Relaxed structures: MgLa3Al

Films of MgLa3Al with (001) faces were cut to different thicknesses. Each has the bulk's composition, and bare surfaces. Indices refer to the conventional cell of the ordered crystal (Cmcm). On the tetragonal axes of the simpler crystal in which Mg and Al aren't told apart, (001) is of the type {110}. The in-plane lattice was held at the bulk's, and all atoms relaxed.

MgLa3Al (Cmcm), relaxed in PBEsol:
{"group": "Cmcm", "cell": {"a": 5.447, "b": 19.546, "c": 5.442}, "sites": [["Al", "4c", 0, 0.1544, 0.25], ["La", "4c", 0, 0.0569, 0.75], ["La", "4c", 0, 0.2477, 0.75], ["La", "4c", 0, 0.4353, 0.75], ["Mg", "4c", 0, 0.3458, 0.25]]}

MgLa3Al (Cmcm), relaxed in r2SCAN+D3(BJ)+SOC:
{"group": "Cmcm", "cell": {"a": 5.516, "b": 19.602, "c": 5.515}, "sites": [["Al", "4c", 0, 0.1543, 0.25], ["La", "4c", 0, 0.0557, 0.75], ["La", "4c", 0, 0.2468, 0.75], ["La", "4c", 0, 0.4339, 0.75], ["Mg", "4c", 0, 0.3462, 0.25]]}

The (001) surface of MgLa3Al (Cmcm), 5.4 Å film, relaxed in r2SCAN:
10
Lattice="5.553 0 0 -2.7765 9.9255 0 0 0 15.7209" pbc="T T F"
La 2.776 1.176 6.372
Mg 0 7.19 6.426
La 2.776 4.821 6.608
La 2.776 9.33 6.562
Al 0 2.822 6.815
Al 2.776 7.103 8.906
La 0 5.105 9.113
La 0 0.595 9.159
Mg 2.776 2.736 9.295
La 0 8.75 9.349

The (001) surface of MgLa3Al (Cmcm), 5.4 Å film, relaxed in PBEsol:
10
Lattice="5.447 0 0 -2.7235 9.7736 0 0 0 15.7209" pbc="T T F"
La 2.723 1.146 6.387
Mg 0 7.052 6.464
La 2.723 4.715 6.593
La 2.723 9.195 6.588
Al 0 2.796 6.862
Al 2.723 6.978 8.859
La 0 0.579 9.133
La 0 5.059 9.128
Mg 2.723 2.722 9.257
La 0 8.627 9.334

The (001) surface of MgLa3Al (Cmcm), 5.4 Å film, relaxed in r2SCAN+D3(BJ)+SOC:
10
Lattice="5.5158 0 0 -2.7579 9.801 0 0 0 15.7209" pbc="T T F"
La 2.758 1.168 6.349
Mg 0 7.087 6.439
La 2.758 4.753 6.568
La 2.758 9.189 6.568
Al 0 2.812 6.798
Al 2.758 6.99 8.922
La 0 0.612 9.153
La 0 5.048 9.153
Mg 2.758 2.714 9.282
La 0 8.633 9.372

The (001) surface of MgLa3Al (Cmcm), 8.2 Å film, relaxed in r2SCAN:
15
Lattice="5.553 0 0 -2.7765 9.9255 0 0 0 18.4419" pbc="T T F"
Mg 0 6.837 6.233
La 2.776 4.923 6.266
La 2.776 1.423 6.537
Al 0 3.153 6.597
La 2.776 8.583 6.749
La 0 1.102 9.221
Mg 2.776 3.263 9.221
La 0 5.09 9.221
Al 2.776 6.634 9.221
La 0 8.719 9.221
La 2.776 8.583 11.693
Al 0 3.153 11.845
La 2.776 1.423 11.905
La 2.776 4.923 12.175
Mg 0 6.837 12.208

The (001) surface of MgLa3Al (Cmcm), 8.2 Å film, relaxed in PBEsol:
15
Lattice="5.447 0 0 -2.7235 9.7736 0 0 0 18.4419" pbc="T T F"
La 2.723 4.832 6.311
Mg 0 6.741 6.295
La 2.723 1.38 6.606
Al 0 3.099 6.64
La 2.723 8.475 6.842
La 0 1.115 9.221
Mg 2.723 3.224 9.221
La 0 5.005 9.221
Al 2.723 6.502 9.221
La 0 8.606 9.221
La 2.723 8.475 11.6
La 2.723 1.38 11.836
Al 0 3.099 11.802
La 2.723 4.832 12.131
Mg 0 6.741 12.147

The (001) surface of MgLa3Al (Cmcm), 8.2 Å film, relaxed in r2SCAN+D3(BJ)+SOC:
15
Lattice="5.5158 0 0 -2.7579 9.801 0 0 0 18.4419" pbc="T T F"
Mg 0 6.771 6.228
La 2.758 4.861 6.263
La 2.758 1.386 6.51
Al 0 3.097 6.608
La 2.758 8.504 6.742
La 0 1.067 9.221
Mg 2.758 3.196 9.221
La 0 5.029 9.221
Al 2.758 6.568 9.221
La 0 8.611 9.221
La 2.758 8.504 11.7
Al 0 3.097 11.834
La 2.758 1.386 11.932
La 2.758 4.861 12.179
Mg 0 6.771 12.213

The (001) surface of MgLa3Al (Cmcm), 10.9 Å film, relaxed in r2SCAN:
20
Lattice="5.553 0 0 -2.7765 9.9255 0 0 0 21.1628" pbc="T T F"
Mg 0 6.933 6.064
La 2.776 4.908 6.372
La 2.776 1.352 6.497
Al 0 3.002 6.556
La 2.776 8.632 6.703
La 0 5.024 9.073
La 0 8.667 9.112
La 0 1.135 9.276
Mg 2.776 3.121 9.278
Al 2.776 6.736 9.29
Al 0 3.189 11.873
Mg 0 6.804 11.885
La 2.776 8.791 11.887
La 2.776 1.259 12.05
La 2.776 4.902 12.09
La 0 1.293 14.46
Al 2.776 6.924 14.607
La 0 8.573 14.665
La 0 5.017 14.791
Mg 2.776 2.993 15.099

The (001) surface of MgLa3Al (Cmcm), 10.9 Å film, relaxed in PBEsol:
20
Lattice="5.447 0 0 -2.7235 9.7736 0 0 0 21.1628" pbc="T T F"
Mg 0 6.817 6.163
La 2.723 4.819 6.454
La 2.723 1.298 6.582
Al 0 2.945 6.639
La 2.723 8.526 6.793
La 0 4.952 9.109
La 0 8.561 9.152
La 0 1.119 9.303
Mg 2.723 3.074 9.299
Al 2.723 6.633 9.308
Al 0 3.14 11.855
Mg 0 6.7 11.864
La 2.723 8.655 11.859
La 2.723 1.213 12.011
La 2.723 4.822 12.054
La 0 1.248 14.37
Al 2.723 6.828 14.524
La 0 8.476 14.581
La 0 4.954 14.709
Mg 2.723 2.957 15

The (001) surface of MgLa3Al (Cmcm), 10.9 Å film, relaxed in r2SCAN+D3(BJ)+SOC:
20
Lattice="5.5158 0 0 -2.7579 9.801 0 0 0 21.1628" pbc="T T F"
Mg 0 6.862 6.07
La 2.758 4.848 6.361
La 2.758 1.318 6.5
Al 0 2.957 6.561
La 2.758 8.544 6.717
La 0 4.965 9.072
La 0 8.562 9.129
La 0 1.113 9.279
Mg 2.758 3.086 9.273
Al 2.758 6.653 9.296
Al 0 3.148 11.867
Mg 0 6.715 11.89
La 2.758 8.689 11.884
La 2.758 1.239 12.034
La 2.758 4.836 12.091
La 0 1.257 14.446
Al 2.758 6.844 14.602
La 0 8.483 14.662
La 0 4.953 14.802
Mg 2.758 2.939 15.093
